Relaxed structures: Y2PdAg

One point defect at a time was put into Y2PdAg: Pd vacancy; C interstitial. The perfect cell has 32 atoms. Its lattice was held, and the atoms relaxed.

Y2PdAg (P4/mmm), relaxed in r2SCAN+SOC:
{"group": "P4/mmm", "cell": {"a": 3.55, "c": 7.175}, "sites": [["Ag", "1d", 0.5, 0.5, 0.5], ["Pd", "1c", 0.5, 0.5, 0], ["Y", "2g", 0, 0, 0.2389]]}

A neutral Pd vacancy in Y2PdAg (P4/mmm), 32-atom cell, relaxed in r2SCAN:
{"group": "I4/mmm", "cell": {"a": 10.032, "c": 14.382}, "sites": [["Ag", "4d", 0, 0.5, 0.25], ["Ag", "4e", 0, 0, 0.2488], ["Ag", "8f", 0.25, 0.25, 0.25], ["Pd", "2b", 0, 0, 0.5], ["Pd", "4c", 0, 0.5, 0], ["Pd", "8h", 0.249, 0.249, 0], ["Y", "16n", 0, 0.2501, 0.1191], ["Y", "16n", 0, 0.2508, 0.3804]]}

A neutral Pd vacancy in Y2PdAg (P4/mmm), 32-atom cell, relaxed in PBEsol:
{"group": "I4/mmm", "cell": {"a": 9.912, "c": 14.245}, "sites": [["Ag", "4d", 0, 0.5, 0.25], ["Ag", "4e", 0, 0, 0.2492], ["Ag", "8f", 0.25, 0.25, 0.25], ["Pd", "2b", 0, 0, 0.5], ["Pd", "4c", 0, 0.5, 0], ["Pd", "8h", 0.2495, 0.2495, 0], ["Y", "16n", 0, 0.2499, 0.1191], ["Y", "16n", 0, 0.2509, 0.3803]]}

A neutral Pd vacancy in Y2PdAg (P4/mmm), 32-atom cell, relaxed in r2SCAN+SOC:
{"group": "I4/mmm", "cell": {"a": 10.041, "c": 14.35}, "sites": [["Ag", "4d", 0, 0.5, 0.25], ["Ag", "4e", 0, 0, 0.2488], ["Ag", "8f", 0.25, 0.25, 0.25], ["Pd", "2b", 0, 0, 0.5], ["Pd", "4c", 0, 0.5, 0], ["Pd", "8h", 0.2489, 0.2489, 0], ["Y", "16n", 0, 0.2501, 0.1192], ["Y", "16n", 0, 0.2508, 0.3803]]}

A neutral C interstitial in Y2PdAg (P4/mmm), 32-atom cell, relaxed in r2SCAN:
{"group": "Fmmm", "cell": {"a": 14.187, "b": 14.187, "c": 14.382}, "sites": [["Ag", "16k", 0.25, 0.1206, 0.25], ["Ag", "16m", 0, 0.1248, 0.2528], ["C", "4a", 0, 0, 0], ["Pd", "8h", 0, 0.1334, 0.5], ["Pd", "8h", 0, 0.1494, 0], ["Pd", "16o", 0.2446, 0.1256, 0.5], ["Y", "16n", 0.1229, 0, 0.1162], ["Y", "16n", 0.1238, 0, 0.3818], ["Y", "32p", 0.1268, 0.2491, 0.3788]]}

A neutral C interstitial in Y2PdAg (P4/mmm), 32-atom cell, relaxed in PBEsol:
{"group": "Fmmm", "cell": {"a": 14.018, "b": 14.018, "c": 14.245}, "sites": [["Ag", "16k", 0.25, 0.1198, 0.25], ["Ag", "16m", 0, 0.1247, 0.2524], ["C", "4a", 0, 0, 0], ["Pd", "8h", 0, 0.1341, 0.5], ["Pd", "8h", 0, 0.1492, 0], ["Pd", "16o", 0.2449, 0.126, 0.5], ["Y", "16n", 0.1233, 0, 0.1164], ["Y", "16n", 0.1237, 0, 0.3821], ["Y", "32p", 0.127, 0.2493, 0.3784]]}

A neutral C interstitial in Y2PdAg (P4/mmm), 32-atom cell, relaxed in r2SCAN+SOC:
{"group": "Fmmm", "cell": {"a": 14.2, "b": 14.2, "c": 14.35}, "sites": [["Ag", "16k", 0.25, 0.1206, 0.25], ["Ag", "16m", 0, 0.1251, 0.2529], ["C", "4a", 0, 0, 0], ["Pd", "8h", 0, 0.1337, 0.5], ["Pd", "8h", 0, 0.1493, 0], ["Pd", "16o", 0.2446, 0.1253, 0.5], ["Y", "16n", 0.1229, 0, 0.1163], ["Y", "16n", 0.1237, 0, 0.3817], ["Y", "32p", 0.1268, 0.2491, 0.3788]]}
